Relaxed structures: GeO2

Films of GeO2 with (110) faces were cut to different thicknesses. Each has the bulk's composition, and bare surfaces. The in-plane lattice was held at the bulk's, and all atoms relaxed.

The (110) surface of GeO2 (P42/mnm), 6.3 Å film, relaxed in PBEsol (GPAW):
12
Lattice="2.8932 0 0 0 6.2724 0 0 0 18.5556" pbc="T T F"
O 0 0 6.328
Ge 1.447 0 7.404
O 1.447 1.965 7.585
O 1.447 4.307 7.585
Ge 0 3.136 7.957
O 0 0 8.797
O 0 3.136 9.759
Ge 0 0 10.599
O 1.447 1.171 10.971
O 1.447 5.101 10.971
Ge 1.447 3.136 11.152
O 0 3.136 12.228

The (110) surface of GeO2 (P42/mnm), 9.4 Å film, relaxed in PBEsol (GPAW):
18
Lattice="2.8932 0 0 0 6.2724 0 0 0 21.6853" pbc="T T F"
O 0 0 6.464
O 1.447 1.972 7.537
O 1.447 4.301 7.537
Ge 1.447 0 7.561
Ge 0 3.136 7.804
O 0 0 8.929
O 0 3.136 9.631
Ge 0 0 10.843
O 1.447 1.249 10.843
Ge 1.447 3.136 10.843
O 1.447 5.023 10.843
O 0 3.136 12.054
O 0 0 12.756
Ge 0 3.136 13.881
Ge 1.447 0 14.124
O 1.447 1.972 14.149
O 1.447 4.301 14.149
O 0 0 15.221
